Orthorhombic Na6VO5 from first principles

The starting structure is that of Na6PbO5 (Cmcm), with Pb replaced by V.

Method
VASP relaxed the atoms and the lattice in PBE+U, with PBE PAW potentials (O, Na_pv, V_pv), a 520 eV cutoff, Gaussian smearing of 0.05 eV, U = 3.25 eV on V d and 5×5×2 k-points along the computed cell's own vectors. r2SCAN was run once at that geometry, with no U, from the same starting spins. The spins are collinear and spin–orbit coupling is left out, so no moment has an orbital part. An atom's moment is the part within a sphere round it, so the atoms' moments needn't add up to the cell's. In a test, such moments on V to Ni lay typically 0.2 to 0.4 μB from measured ordered moments. In a test, a search of spin orders like the one below ended with antiparallel spins for three in four known antiferromagnets, and with parallel ones for seven in eight ferromagnets.

Computing times, on virtual CPUs of a shared server
Method | k-points | Work | Runs | Total CPU time
PBE+U (VASP) | 5×5×2 | 1 cell of 24 atoms, relaxed | 3 | 88 min
r2SCAN (VASP) | 5×5×2 | 1 cell of 24 atoms, fixed geometry | 1 | 75 min
A total includes any relaxation, mostly from another method's geometry, and further runs for band edges, spin states, other properties or references, whose cells and meshes can differ.

The PBE+U formation energy is against the pure elements, each relaxed by the same method but with no U on V. It includes the fitted corrections of Wang et al. (2021) that the Materials Project uses: −0.687 eV for each O and −1.700 eV for each V. In a test on known compounds, such values lay typically 0.05 eV per atom from measured enthalpies, and over 0.18 in one case of ten. It doesn't show whether the crystal is stable against other compounds.

Structure
The crystal is orthorhombic (Cmcm). Its 24-atom cell in POSCAR format:
Na6VO5
1.0
5.1891 -2.8169 0
5.1891 2.8169 0
0 0 10.6357
O Na V
10 12 2
Direct
0.6166 0.3834 0.75
0.9343 0.3265 0.1222
0.6735 0.0657 0.3778
0.9343 0.3265 0.3778
0.0657 0.6735 0.6222
0.0657 0.6735 0.8778
0.6735 0.0657 0.1222
0.3265 0.9343 0.8778
0.3834 0.6166 0.25
0.3265 0.9343 0.6222
0.8201 0.1799 0.9386
0.8201 0.1799 0.5614
0.1799 0.8201 0.4386
0.9139 0.6691 0.25
0.2812 0.2812 0
0.3309 0.0861 0.25
0.7188 0.7188 0.5
0.1799 0.8201 0.0614
0.6691 0.9139 0.75
0.7188 0.7188 0
0.2812 0.2812 0.5
0.0861 0.3309 0.75
0.7026 0.2974 0.25
0.2974 0.7026 0.75

Spin moments in μB, in the same order of atoms:
PBE+U: −0.05 −0.01 −0.01 −0.01 −0.01 −0.01 −0.01 −0.01 −0.05 −0.01 0.00 0.00 0.00 0.00 0.00 0.00 0.00 0.00 0.00 0.00 0.00 0.00 1.02 1.02
r2SCAN: −0.05 0.00 0.00 0.00 0.00 0.00 0.00 0.00 −0.05 0.00 0.00 0.00 0.00 0.00 0.00 0.00 0.00 0.00 0.00 0.00 0.00 0.00 0.99 0.99

Results
Net spin moment of the 24-atom cell: PBE+U gives 2.00 μB, r2SCAN gives 2.00 μB
Formation energy: PBE+U gives −1.835 eV/atom
Volume: PBE+U gives 12.96 Å³ per atom

In PBE+U the state given has parallel spins, and a gap at the computed k-points. Its spins started with sizes of 3 μB on V. The crystal was first relaxed from a start with parallel spins, and one other pattern of signs was then tried at that geometry. The first state is the one given. The other had antiparallel spins that cancel, and lay within 1 meV per atom of V of it, above or below. So small a difference leaves the true order open. The relaxation kept the symmetry of the atoms and their starting spins. Any distortions of under 0.02 Å were then averaged out.